Relaxed structures: CaMgCl4

A uniaxial stress strained CaMgCl4 along [010]. Positive strain is tensile. Indices refer to the conventional cell of the ordered crystal (C2/m). On the hexagonal axes of the simpler crystal in which Ca and Mg aren't told apart, [010] is of the type <11-20>. The atoms and the rest of the lattice relaxed, so that the only stress is the imposed one.

CaMgCl4 (C2/m), -1% uniaxial strain along [010], relaxed in PBE+D3(BJ):
{"group": "C2/m", "cell": {"a": 13.366, "b": 3.798, "c": 6.721, "beta": 119.52}, "sites": [["Ca", "2a", 0, 0, 0], ["Cl", "4i", 0.1191, 0, 0.7651], ["Cl", "4i", 0.1211, 0.5, 0.3112], ["Mg", "2d", 0, 0.5, 0.5]]}

CaMgCl4 (C2/m), +1% uniaxial strain along [010], relaxed in PBE+D3(BJ):
{"group": "C2/m", "cell": {"a": 13.344, "b": 3.874, "c": 6.69, "beta": 120.02}, "sites": [["Ca", "2a", 0, 0, 0], ["Cl", "4i", 0.1193, 0, 0.7661], ["Cl", "4i", 0.1204, 0.5, 0.3114], ["Mg", "2d", 0, 0.5, 0.5]]}

CaMgCl4 (C2/m), +2% uniaxial strain along [010], relaxed in PBE+D3(BJ):
{"group": "C2/m", "cell": {"a": 13.286, "b": 3.913, "c": 6.675, "beta": 119.92}, "sites": [["Ca", "2a", 0, 0, 0], ["Cl", "4i", 0.1194, 0, 0.4721], ["Cl", "4i", 0.12, 0.5, 0.9286], ["Mg", "2d", 0, 0.5, 0.5]]}

CaMgCl4 (C2/m), +2% uniaxial strain along [010], other dimensions held, relaxed in PBE+D3(BJ):
{"group": "C2/m", "cell": {"a": 13.355, "b": 3.913, "c": 6.706, "beta": 119.76}, "sites": [["Ca", "2a", 0, 0, 0], ["Cl", "4i", 0.1184, 0, 0.7639], ["Cl", "4i", 0.1192, 0.5, 0.3089], ["Mg", "2d", 0, 0.5, 0.5]]}
